Relaxed structures: Ca2AlCrF10

In Ca2AlCrF10 at 6 GPa, every Al atom was replaced by V or Mn. Each began in the structure of Ca2AlCrF10, and the atoms and the lattice relaxed at 6 GPa within its symmetry.

Ca2VCrF10 (P-1), at 6 GPa, spin-polarized, relaxed in HSE06 (VASP):
{"group": "P-1", "cell": {"a": 5.153, "b": 5.482, "c": 7.385, "alpha": 70.1, "beta": 70.34, "gamma": 72.05}, "sites": [["Ca", "2i", 0.4473, 0.5338, 0.2572], ["Cr", "1b", 0, 0, 0.5], ["F", "2i", 0.0251, 0.8721, 0.2824], ["F", "2i", 0.1305, 0.3008, 0.3289], ["F", "2i", 0.2627, 0.2084, 0.9268], ["F", "2i", 0.2994, 0.7056, 0.9588], ["F", "2i", 0.3716, 0.7752, 0.4923], ["V", "1a", 0, 0, 0]]}

Ca2VCrF10 (P-1), at 6 GPa, spin-polarized, relaxed in PBEsol (GPAW):
{"group": "P-1", "cell": {"a": 4.971, "b": 5.463, "c": 7.293, "alpha": 69.54, "beta": 70.57, "gamma": 72.18}, "sites": [["Ca", "2i", 0.4439, 0.5284, 0.2623], ["Cr", "1b", 0, 0, 0.5], ["F", "2i", 0.0088, 0.86, 0.2892], ["F", "2i", 0.098, 0.318, 0.3187], ["F", "2i", 0.2726, 0.2034, 0.9391], ["F", "2i", 0.303, 0.7047, 0.9552], ["F", "2i", 0.3951, 0.7896, 0.4756], ["V", "1a", 0, 0, 0]]}

Ca2VCrF10 (P-1), at 6 GPa, spin-polarized, relaxed in r2SCAN (VASP):
{"group": "P-1", "cell": {"a": 4.943, "b": 5.495, "c": 7.325, "alpha": 69.69, "beta": 70.46, "gamma": 72.05}, "sites": [["Ca", "2i", 0.4459, 0.5262, 0.2631], ["Cr", "1b", 0, 0, 0.5], ["F", "2i", 0.0098, 0.8634, 0.2892], ["F", "2i", 0.0865, 0.3226, 0.3209], ["F", "2i", 0.2728, 0.2038, 0.9396], ["F", "2i", 0.3053, 0.7057, 0.9558], ["F", "2i", 0.4013, 0.7964, 0.4717], ["V", "1a", 0, 0, 0]]}

Ca2MnCrF10 (P-1), at 6 GPa, spin-polarized, relaxed in HSE06 (VASP):
{"group": "P-1", "cell": {"a": 4.967, "b": 5.46, "c": 7.471, "alpha": 97.25, "beta": 108.68, "gamma": 108.33}, "sites": [["Ca", "2i", 0.2868, 0.5281, 0.7394], ["Cr", "1f", 0.5, 0, 0.5], ["F", "2i", 0.1239, 0.7817, 0.5177], ["F", "2i", 0.1985, 0.7999, 0.9342], ["F", "2i", 0.2621, 0.2928, 0.9619], ["F", "2i", 0.3117, 0.1363, 0.2931], ["F", "2i", 0.4358, 0.6925, 0.323], ["Mn", "1a", 0, 0, 0]]}

Ca2MnCrF10 (P-1), at 6 GPa, spin-polarized, relaxed in PBEsol (GPAW):
{"group": "P-1", "cell": {"a": 4.832, "b": 5.428, "c": 7.397, "alpha": 97.92, "beta": 107.76, "gamma": 108.59}, "sites": [["Ca", "2i", 0.2818, 0.5216, 0.7344], ["Cr", "1f", 0.5, 0, 0.5], ["F", "2i", 0.1183, 0.7913, 0.5301], ["F", "2i", 0.2089, 0.7981, 0.9399], ["F", "2i", 0.2681, 0.2935, 0.9599], ["F", "2i", 0.3093, 0.1442, 0.2989], ["F", "2i", 0.4038, 0.6799, 0.3165], ["Mn", "1a", 0, 0, 0]]}

Ca2MnCrF10 (P-1), at 6 GPa, spin-polarized, relaxed in r2SCAN (VASP):
{"group": "P-1", "cell": {"a": 4.797, "b": 5.465, "c": 7.404, "alpha": 97.82, "beta": 107.61, "gamma": 108.77}, "sites": [["Ca", "2i", 0.2781, 0.5205, 0.7346], ["Cr", "1f", 0.5, 0, 0.5], ["F", "2i", 0.1154, 0.7975, 0.5344], ["F", "2i", 0.2091, 0.7981, 0.9417], ["F", "2i", 0.2703, 0.2913, 0.9592], ["F", "2i", 0.3073, 0.1372, 0.295], ["F", "2i", 0.3945, 0.6727, 0.3212], ["Mn", "1a", 0, 0, 0]]}
